VPdTe4 (Cm)

The starting structure is a calculated one from the Alexandria database (agm005742292).

r2SCAN+rVV10: meta-GGA DFT (VASP), gave the structure
HSE06: hybrid DFT (VASP), at the r2SCAN+rVV10 geometry
rev-vdW-DF2: plane-wave DFT (VASP), relaxed for itself
BEEF-vdW: plane-wave DFT (VASP), at the r2SCAN+rVV10 geometry

Computing times, on virtual CPUs of a shared Intel Xeon server
Method | k-points | One run
r2SCAN+rVV10 (VASP) | 10×7×10 | 3.8 min on 16 CPUs
rev-vdW-DF2 (VASP) | 10×7×10 | 2.5 min on 16 CPUs
BEEF-vdW (VASP) | 10×7×10 | 4.6 min on 6 CPUs
HSE06 (VASP) | 8×6×8 | 1.9 h on 16 CPUs
One run is the wall time to compute the 6-atom cell from scratch, at fixed geometry with those k-points, plus any analysis of its bands, orbitals and charges, which differs between methods. HSE06 (VASP) takes its exact exchange from every second k-point along each axis.

r2SCAN+rVV10 tends to overstate a metal's moments. HSE06 tends to make a metal's bands too wide and its moments too large, so a GGA is often nearer to measurement. BEEF-vdW is a GGA with nonlocal correlation for dispersion forces, fitted with surface chemistry in mind. The density of states is a broadened average over interpolated bands, and can be 20% or more from the value at the Fermi level itself. The spins were started parallel, and another order may lie lower.

Monoclinic, Cm (No. 8), with a = 13.604 Å, b = 3.884 Å, c = 6.401 Å, β = 113.5°
V 2a (0.4877, 0, 0.587)
Pd 2a (0.0007, 0, 0.006)
Te 2a (0.0990, 0, 0.469), 2a (0.3912, 0, 0.116), 2a (0.6422, 0, 0.984), 2a (0.8487, 0, 0.573)

Property | Method and value
Formation energy (eV/atom) | r2SCAN+rVV10 gives −0.353, rev-vdW-DF2 gives −0.280
Spin moment per atom (μB) | r2SCAN+rVV10 gives 0.18, HSE06 gives 0.17, rev-vdW-DF2 gives 0.13, BEEF-vdW gives 0.17
Volume per atom (Å³) | r2SCAN+rVV10 gives 25.84, rev-vdW-DF2 gives 25.06
Density of states at E_F (states/eV per atom) | r2SCAN+rVV10 gives 0.41, HSE06 gives 0.27, rev-vdW-DF2 gives 0.65, BEEF-vdW gives 0.57

It has no band gap in r2SCAN+rVV10, and the states at the Fermi level are mainly Te p, V d and Pd d. It has none in HSE06 either.